Crystal record: GaAl3As2Sb2 (Pm)

The starting structure is that of AlSb (F-43m), with 1/2 of the Sb replaced by As and 1/4 of the Al replaced by Ga in one ordered arrangement.

How was it computed?
We optimised the atoms and lattice with plane-wave PBEsol in VASP, keeping the symmetry. We then ran the hybrid HSE06 (PySCF) on the result. For comparison we relaxed it with the machine-learned potential SevenNet-0.

Computing times, on virtual CPUs of a shared server
Method | k-points | One run
PBEsol (VASP) | 4×6×4 | not given
MS2 (GPAW) | 4×6×4 | 4.8 min on 6 CPUs
HSE06 (PySCF) | 2×3×2 | not given
SevenNet-0 | n/a | under 1 s on 1 CPU
One run is the wall time to compute the 8-atom cell from scratch, at fixed geometry with those k-points, plus any analysis of its bands, orbitals and charges, which differs between methods.

What does the calculation predict?
Band gap (eV): PBEsol gives 0.40, HSE06 gives 1.07
Formation energy (eV/atom): PBEsol gives −0.227, SevenNet-0 gives −0.302
Volume per atom (Å³): PBEsol gives 25.88, SevenNet-0 gives 26.54
Bulk modulus (GPa): PBEsol gives 61, SevenNet-0 gives 53

In PBEsol the gap is direct; the valence edge is mainly Sb p; the conduction edge is mainly As s and Al s.

What is known of its stability?
At 0 K, PBEsol finds no imaginary vibration at the zone centre.

Where are the atoms?
data_GaAl3As2Sb2
_symmetry_space_group_name_H-M 'Pm'
_symmetry_Int_Tables_number 6
_cell_length_a 7.233
_cell_length_b 4.184
_cell_length_c 7.252
_cell_angle_alpha 90
_cell_angle_beta 109.33
_cell_angle_gamma 90
loop_
_atom_site_label
_atom_site_fract_x
_atom_site_fract_y
_atom_site_fract_z
Al1 0.0062 0 0.0158
Al2 0.5047 0.5 0.0163
Al3 0.9929 0.5 0.4804
Ga1 0.4958 0 0.4868
As1 0.3758 0 0.1263
As2 0.8737 0.5 0.1212
Sb1 0.8758 0 0.6266
Sb2 0.3751 0.5 0.6265